TaVF (Cm)

The starting structure is that of V2H (C2/m), with H replaced by F and half of the V replaced by Ta in one ordered arrangement.

GPAW relaxed the cell in LDA, with GPAW's LDA PAW data sets, plane waves to 600 eV, Gaussian smearing of 0.1 eV. A copy was also relaxed with the machine-learned potential PET-MAD-S 1.6.

Computing times, on virtual CPUs of a shared server
Method | k-points | One run
LDA (GPAW) | 14×14×6 | 93 s on 4 CPUs
PET-MAD-S 1.6 | n/a | under 1 s on 1 CPU
One run is the wall time to compute the 3-atom cell from scratch, at fixed geometry with those k-points, plus any analysis of its bands, orbitals and charges, which differs between methods.

The density of states is a broadened average over interpolated bands, and can be 20% or more from the value at the Fermi level itself. The Fermi velocity is from interpolated bands, which at times puts it 10 to 20% too low.

Property | Method and value
Formation energy (eV/atom) | LDA gives −0.988, PET-MAD-S 1.6 gives −1.046
Volume per atom (Å³) | LDA gives 12.91, PET-MAD-S 1.6 gives 13.54
Bulk modulus (GPa) | LDA gives 169, PET-MAD-S 1.6 gives 151
Density of states at E_F (states/eV per atom) | LDA gives 0.52
Shear modulus (GPa) | LDA gives 68, PET-MAD-S 1.6 gives 72
Debye temperature from elasticity (K) | LDA gives 357, PET-MAD-S 1.6 gives 370
Highest phonon at Γ (cm⁻¹) | LDA gives 420, PET-MAD-S 1.6 gives 366
Mean Fermi velocity (10⁵ m/s) | LDA gives 3.7

It has no band gap in LDA, and the states at the Fermi level are mainly V d and Ta d.

At 0 K, LDA finds no imaginary vibration at the zone centre.

data_TaVF
_symmetry_space_group_name_H-M 'Cm'
_symmetry_Int_Tables_number 8
_cell_length_a 4.373
_cell_length_b 3.058
_cell_length_c 5.823
_cell_angle_alpha 90
_cell_angle_beta 96.17
_cell_angle_gamma 90
loop_
_atom_site_label
_atom_site_fract_x
_atom_site_fract_y
_atom_site_fract_z
F1 0.1049 0 0.9479
V1 0.729 0 0.7106
Ta1 0.1661 0 0.3415